Relaxed structures: Ga5P4Sb

In Ga5P4Sb, a fraction x of the Ga atoms was replaced by Al. Every composition used one cell of 10 atoms with 5 of these sites, and the atoms and the lattice relaxed.

AlGa4P4Sb (Cm), relaxed in PBE (VASP):
{"group": "Cm", "cell": {"a": 20.732, "b": 3.99, "c": 5.631, "beta": 105.75}, "sites": [["Al", "2a", 0.1999, 0.5, 0.71], ["Ga", "2a", 0.1101, 0, 0.1211], ["Ga", "2a", 0.3003, 0, 0.3098], ["Ga", "2a", 0.3898, 0.5, 0.9003], ["Ga", "2a", 0.5, 0, 0.457], ["P", "2a", 0.1049, 0.5, 0.3553], ["P", "2a", 0.2044, 0, 0.9545], ["P", "2a", 0.2953, 0.5, 0.5472], ["P", "2a", 0.3954, 0, 0.1444], ["Sb", "2a", 0.5, 0.5, 0.7504]]}
